Crystal record: IrCo2PtSi4 (Pmmm)

This crystal was modelled from IrCo2NiSi4 (Pmmm; itself made from CoSi by substitution) by replacing Ni by Pt.

We optimised the atoms and lattice with plane-wave r2SCAN in VASP, keeping the symmetry. We then ran PBEsol+SOC (VASP) on the result. For comparison we relaxed it with PBEsol (VASP).

Computing times, on virtual CPUs of a shared Intel Xeon server
Method | k-points | One run
r2SCAN (VASP) | 12×9×5 | not given
r2SCAN (GPAW) | 12×9×5 | 5.2 min on 8 CPUs
PBEsol (VASP) | 12×9×5 | not given
PBEsol+SOC (VASP) | 12×9×5 | not given
MVS (VASP) | 12×9×5 | not given
revTPSS (VASP) | 12×9×5 | not given
PBEsol+DMFT (w2dynamics) | 10×10×4 | not given
One run is the wall time to compute the 8-atom cell from scratch, at fixed geometry with those k-points, plus any analysis of its bands, orbitals and charges, which differs between methods. DMFT's k-points and times are for primitive cells, which can have fewer atoms, and one run covers its bands and all the iterations of its loop.

A machine-learned potential finds that this structure, once disturbed, distorts and gains at least 175 meV per atom. r2SCAN tends to overstate a metal's moments. The density of states is a broadened average over interpolated bands, and can be 20% or more from the value at the Fermi level itself. Bulk IrCo2PtSi4 was computed with parallel spins. At its relaxed geometry under PBEsol, the lower of two antiparallel starts ends within 15 meV per magnetic atom, so the true order is left open. That test may not hold for r2SCAN, which finds much larger moments.

Property | r2SCAN | PBEsol | PBEsol+SOC
Formation energy (eV/atom) | −0.214 | −0.371 | n/a
Spin moment per atom (μB) | 0.21 | 0.13 | 0.14
Volume per atom (Å³) | 12.26 | 12.18 | n/a
Density of states at E_F (states/eV per atom) | 0.36 | 0.58 | 0.55

It has no band gap in r2SCAN. Local-orbital LDA in the program SIESTA disagrees on the density of states at E_F, giving 0.77 states/eV per atom. Dynamical mean-field theory (PBEsol+DMFT in w2dynamics; U = 7.3 eV and J = 0.88 eV on Co d) describes the paramagnet at 600 K. Such results depend on U and J. The paramagnet is a Fermi liquid. It has a mass enhancement of 1.5 and no large unscreened d moment.

At 0 K, the machine-learned potential PET-OMat-S finds it unstable, with imaginary vibration at the zone centre (down to 119i cm⁻¹).

The crystal is orthorhombic, Pmmm (No. 47), with a = 3.296 Å, b = 3.853 Å, c = 7.720 Å. Its sites are Si 1d (1/2, 0, 1/2), 2t (1/2, 1/2, 0.255), 1b (1/2, 0, 0); Co 2q (0, 0, 0.248); Pt 1e (0, 1/2, 0); Ir 1g (0, 1/2, 1/2).